Crystal record: Ti8Si5Ge3 (Cm)

The starting structure is that of TiSi (Pmm2), with 3/8 of the Si replaced by Ge in one ordered arrangement.

VASP relaxed the cell in PBE, with PBE PAW potentials (Si, Ti_sv, Ge_d), a 500 eV cutoff, Gaussian smearing of 0.1 eV. A copy was also relaxed with the machine-learned potential MACE-MPA-0 and revTPSS (VASP).

Computing times, on virtual CPUs of a shared server
Method | k-points | One run
PBE (VASP) | 5×5×5 | 3.5 min on 6 CPUs
revTPSS (VASP) | 5×5×5 | 3.4 min on 12 CPUs
MACE-MPA-0 | n/a | 1 s on 1 CPU
One run is the wall time to compute the 16-atom cell from scratch, at fixed geometry with those k-points, plus any analysis of its bands, orbitals and charges, which differs between methods.

A machine-learned potential finds that this structure, once disturbed, distorts and gains at least 138 meV per atom. The density of states is a broadened average over interpolated bands, and can be 20% or more from the value at the Fermi level itself.

data_Ti8Si5Ge3
_symmetry_space_group_name_H-M 'Cm'
_symmetry_Int_Tables_number 8
_cell_length_a 9.964
_cell_length_b 7.828
_cell_length_c 6.667
_cell_angle_alpha 90
_cell_angle_beta 107.48
_cell_angle_gamma 90
loop_
_atom_site_label
_atom_site_fract_x
_atom_site_fract_y
_atom_site_fract_z
Si1 0.0272 0.2763 0.2454
Si2 0.2145 0 0.7729
Si3 0.3412 0 0.2315
Si4 0.7091 0 0.2703
Ti1 0.2724 0.2036 0.4954
Ti2 0.5703 0 0.5578
Ti3 0.477 0 0.9341
Ti4 0.2754 0.2916 0.0133
Ti5 0.9766 0 0.4252
Ti6 0.075 0 0.0729
Ge1 0.029 0.2282 0.7446
Ge2 0.8341 0 0.738

Formation energy (eV/atom): PBE gives −0.564, MACE-MPA-0 gives −0.605
Volume per atom (Å³): PBE gives 15.50, MACE-MPA-0 gives 15.27, revTPSS gives 15.00
Density of states within 0.4 eV of E_F (states/eV per atom): PBE gives 0.59, revTPSS gives 0.55

It has no band gap in PBE, and the states at the Fermi level are mainly Ti d.

At 0 K, MACE-MPA-0 finds it unstable, with imaginary vibration at the zone centre (down to 107i cm⁻¹).